Relaxed structures: CoPt3

Films of CoPt3 with (100) faces were cut to different thicknesses. Each has the bulk's composition, and bare surfaces. The in-plane lattice was held at the bulk's, and all atoms relaxed.

CoPt3 (I4/mmm), spin-polarized, relaxed in r2SCAN:
{"group": "I4/mmm", "cell": {"a": 3.863, "c": 7.752}, "sites": [["Co", "2a", 0, 0, 0], ["Pt", "2b", 0, 0, 0.5], ["Pt", "4d", 0, 0.5, 0.25]]}

The (100) surface of CoPt3 (I4/mmm), 3.8 Å film, spin-polarized, relaxed in r2SCAN:
8
Lattice="3.8626 0 0 0 7.7518 0 0 0 14.9117" pbc="T T F"
Pt 0 1.82 6.528
Pt 0 5.932 6.528
Pt 1.931 0 6.556
Co 1.931 3.876 6.622
Co 0 0 8.29
Pt 1.931 2.056 8.383
Pt 0 3.876 8.356
Pt 1.931 5.696 8.383

The (100) surface of CoPt3 (I4/mmm), 3.8 Å film, spin-polarized, relaxed in PBEsol:
8
Lattice="3.8232 0 0 0 7.7015 0 0 0 14.9117" pbc="T T F"
Pt 1.912 0 6.528
Pt 0 1.903 6.535
Pt 0 5.799 6.535
Co 1.912 3.851 6.686
Co 0 0 8.225
Pt 1.912 1.948 8.377
Pt 0 3.851 8.384
Pt 1.912 5.754 8.377

The (100) surface of CoPt3 (I4/mmm), 5.7 Å film, spin-polarized, relaxed in r2SCAN:
12
Lattice="3.8626 0 0 0 7.7518 0 0 0 16.8233" pbc="T T F"
Pt 1.931 0 6.519
Pt 0 1.88 6.533
Pt 0 5.872 6.533
Co 1.931 3.876 6.562
Co 0 0 8.412
Pt 1.931 1.993 8.412
Pt 0 3.876 8.412
Pt 1.931 5.759 8.412
Pt 1.931 0 10.305
Pt 0 1.88 10.291
Co 1.931 3.876 10.262
Pt 0 5.872 10.291

The (100) surface of CoPt3 (I4/mmm), 5.7 Å film, spin-polarized, relaxed in PBEsol:
12
Lattice="3.8232 0 0 0 7.7015 0 0 0 16.8233" pbc="T T F"
Pt 1.912 0 6.529
Pt 0 1.899 6.552
Co 1.912 3.851 6.642
Pt 0 5.802 6.552
Co 0 0 8.412
Pt 1.912 1.947 8.412
Pt 0 3.851 8.412
Pt 1.912 5.755 8.412
Co 1.912 3.851 10.182
Pt 1.912 0 10.295
Pt 0 1.899 10.272
Pt 0 5.802 10.272

The (100) surface of CoPt3 (I4/mmm), 7.6 Å film, spin-polarized, relaxed in r2SCAN:
16
Lattice="3.8626 0 0 0 7.7518 0 0 0 18.735" pbc="T T F"
Pt 1.931 0 6.474
Pt 0 1.897 6.528
Pt 0 5.855 6.528
Co 1.931 3.876 6.562
Co 0 0 8.341
Pt 1.931 1.98 8.413
Pt 0 3.876 8.403
Pt 1.931 5.772 8.413
Pt 1.931 0 10.332
Pt 0 1.896 10.322
Pt 0 5.856 10.322
Co 1.931 3.876 10.394
Co 0 0 12.173
Pt 1.931 1.979 12.207
Pt 1.931 5.773 12.207
Pt 0 3.876 12.261

The (100) surface of CoPt3 (I4/mmm), 7.6 Å film, spin-polarized, relaxed in PBEsol:
16
Lattice="3.8232 0 0 0 7.7015 0 0 0 18.735" pbc="T T F"
Pt 1.912 0 6.516
Pt 0 1.914 6.544
Pt 0 5.787 6.544
Co 1.912 3.851 6.652
Co 0 0 8.351
Pt 1.912 1.934 8.42
Pt 0 3.851 8.401
Pt 1.912 5.767 8.42
Pt 1.912 0 10.334
Pt 0 1.916 10.315
Pt 0 5.785 10.315
Co 1.912 3.851 10.384
Co 0 0 12.083
Pt 1.912 1.936 12.191
Pt 0 3.851 12.219
Pt 1.912 5.765 12.191
